Relaxed structures: MnFe2Ni9

Biaxial strain was applied to MnFe2Ni9 in the (0001) plane. Positive strain is tensile. Indices refer to the conventional cell of the ordered crystal (P-3m1). On the cubic axes of the simpler crystal in which Mn and Fe aren't told apart, (0001) is of the type {111}. The atoms and the rest of the lattice relaxed, so that the only stress is the imposed one.

MnFe2Ni9 (P-3m1), +1.5% biaxial strain in the (0001) plane, spin-polarized, relaxed in PBE (VASP):
{"group": "P-3m1", "cell": {"a": 5.098, "c": 6.103}, "sites": [["Fe", "2d", "1/3", "2/3", 0.6687], ["Mn", "1a", 0, 0, 0], ["Ni", "3e", 0, 0.5, 0], ["Ni", "6i", 0.1679, 0.3358, 0.3358]]}

MnFe2Ni9 (P-3m1), +3% biaxial strain in the (0001) plane, spin-polarized, relaxed in PBE (VASP):
{"group": "P-3m1", "cell": {"a": 5.173, "c": 6.052}, "sites": [["Fe", "2d", "1/3", "2/3", 0.6689], ["Mn", "1a", 0, 0, 0], ["Ni", "3e", 0, 0.5, 0], ["Ni", "6i", 0.1682, 0.3364, 0.3361]]}

MnFe2Ni9 (P-3m1), +4.5% biaxial strain in the (0001) plane, spin-polarized, relaxed in PBE (VASP):
{"group": "P-3m1", "cell": {"a": 5.248, "c": 6.001}, "sites": [["Fe", "2d", "1/3", "2/3", 0.6691], ["Mn", "1a", 0, 0, 0], ["Ni", "3e", 0, 0.5, 0], ["Ni", "6i", 0.1686, 0.3372, 0.3364]]}

MnFe2Ni9 (P-3m1), +4.5% biaxial strain in the (0001) plane, other dimensions held, spin-polarized, relaxed in PBE (VASP):
{"group": "P-3m1", "cell": {"a": 5.248, "c": 6.153}, "sites": [["Fe", "2d", "1/3", "2/3", 0.6691], ["Mn", "1a", 0, 0, 0], ["Ni", "3e", 0, 0.5, 0], ["Ni", "6i", 0.1685, 0.337, 0.3365]]}
